Relaxed structures: SrYAgSe3

Films of SrYAgSe3 were cut with (001), (010) or (100) faces. Each has the bulk's composition, and bare surfaces. Indices refer to the conventional cell of the ordered crystal (P21/m). The in-plane lattice was held at the bulk's, and all atoms relaxed.

The (001) surface of SrYAgSe3 (P21/m), 8.9 Å film, relaxed in PBEsol (our DFT code):
12
Lattice="8.3057 0 0 0 4.1111 0 0 0 19.6425" pbc="T T F"
Se 5.923 1.028 6.436
Se 2.061 1.028 6.608
Y 3.951 3.083 6.989
Sr 8.187 3.083 7.484
Ag 5.525 1.028 9
Se 3.942 3.083 9.738
Se 8.143 1.028 9.905
Ag 6.56 3.083 10.643
Sr 3.899 1.028 12.159
Y 8.135 1.028 12.654
Se 1.719 3.083 13.034
Se 6.163 3.083 13.207

The (001) surface of SrYAgSe3 (P21/m), 8.9 Å film, relaxed in r2SCAN (VASP):
12
Lattice="8.4673 0 0 0 4.1686 0 0 0 19.6425" pbc="T T F"
Se 6.026 1.042 6.417
Se 2.127 1.042 6.56
Y 4.029 3.126 6.955
Sr 8.375 3.126 7.449
Ag 5.634 1.042 9.012
Se 4.025 3.126 9.732
Se 8.296 1.042 9.911
Ag 6.686 3.126 10.63
Sr 3.946 1.042 12.194
Y 8.291 1.042 12.687
Se 1.727 3.126 13.082
Se 6.295 3.126 13.225

The (010) surface of SrYAgSe3 (P21/m), 8.2 Å film, relaxed in PBEsol (our DFT code):
24
Lattice="9.1788 0 0 -2.0482 8.0492 0 0 0 19.1676" pbc="T T F"
Se 6.037 7.19 5.619
Se 1.922 4.573 6.407
Ag 0.764 0.562 6.547
Se 3.261 0.764 6.46
Sr 6.261 1.307 6.768
Y 4.382 5.472 6.879
Y 2.383 2.617 8.312
Sr 0.729 6.466 8.365
Ag 6.441 7.323 8.545
Se -0.404 2.059 8.625
Se 5.192 3.54 8.567
Se 3.801 7.235 8.84
Se 3.329 0.814 10.327
Se 7.534 5.99 10.542
Ag 0.689 0.726 10.623
Se 1.938 4.51 10.601
Sr 6.402 1.583 10.803
Y 4.747 5.432 10.856
Y 2.748 2.577 12.288
Sr 0.87 6.742 12.4
Ag 6.366 7.487 12.62
Se 3.87 7.285 12.708
Se 5.209 3.476 12.761
Se 1.093 0.859 13.549

The (100) surface of SrYAgSe3 (P21/m), 8.0 Å film, relaxed in PBEsol (our DFT code):
12
Lattice="4.1111 0 0 0 9.1788 0 0 0 20.052" pbc="T T F"
Se 3.083 2.343 6.439
Sr 1.028 0.715 7.843
Se 3.083 7.264 7.785
Y 3.083 4.453 7.992
Ag 1.028 6.568 9.288
Se 1.028 3.972 9.725
Se 3.083 1.111 10.327
Ag 3.083 7.693 10.764
Y 1.028 0.629 12.06
Sr 3.083 4.367 12.209
Se 1.028 6.997 12.267
Se 1.028 2.739 13.612

The (100) surface of SrYAgSe3 (P21/m), 8.0 Å film, relaxed in r2SCAN (VASP):
12
Lattice="4.1686 0 0 0 9.2896 0 0 0 20.052" pbc="T T F"
Se 3.126 2.401 6.404
Se 3.126 7.344 7.704
Sr 1.042 0.728 7.776
Y 3.126 4.518 7.966
Ag 1.042 6.721 9.238
Se 1.042 4.084 9.71
Se 3.126 1.06 10.342
Ag 3.126 7.712 10.814
Y 1.042 0.625 12.086
Sr 3.126 4.416 12.276
Se 1.042 7.09 12.348
Se 1.042 2.743 13.648
